Relaxed structures: NiFe

Biaxial strain was applied to NiFe in the (0001) plane. Positive strain is tensile. Indices refer to the conventional cell of the ordered crystal (R-3m). On the cubic axes of the simpler crystal in which Fe and Ni aren't told apart, (0001) is of the type {111}. The atoms and the rest of the lattice relaxed, so that the only stress is the imposed one.

NiFe (R-3m), -1.6% biaxial strain in the (0001) plane, spin-polarized, relaxed in PBE (VASP):
{"group": "R-3m", "cell": {"a": 2.476, "c": 12.496}, "sites": [["Fe", "3a", 0, 0, 0], ["Ni", "3b", 0, 0, 0.5]]}

NiFe (R-3m), -0.8% biaxial strain in the (0001) plane, spin-polarized, relaxed in PBE (VASP):
{"group": "R-3m", "cell": {"a": 2.496, "c": 12.445}, "sites": [["Fe", "3a", 0, 0, 0], ["Ni", "3b", 0, 0, 0.5]]}

NiFe (R-3m), +0.8% biaxial strain in the (0001) plane, spin-polarized, relaxed in PBE (VASP):
{"group": "R-3m", "cell": {"a": 2.536, "c": 12.341}, "sites": [["Fe", "3a", 0, 0, 0], ["Ni", "3b", 0, 0, 0.5]]}

NiFe (R-3m), +1.6% biaxial strain in the (0001) plane, spin-polarized, relaxed in PBE (VASP):
{"group": "R-3m", "cell": {"a": 2.556, "c": 12.287}, "sites": [["Fe", "3a", 0, 0, 0], ["Ni", "3b", 0, 0, 0.5]]}

NiFe (R-3m), +1.6% biaxial strain in the (0001) plane, other dimensions held, spin-polarized, relaxed in PBE (VASP):
{"group": "R-3m", "cell": {"a": 2.556, "c": 12.393}, "sites": [["Fe", "3a", 0, 0, 0], ["Ni", "3b", 0, 0, 0.5]]}
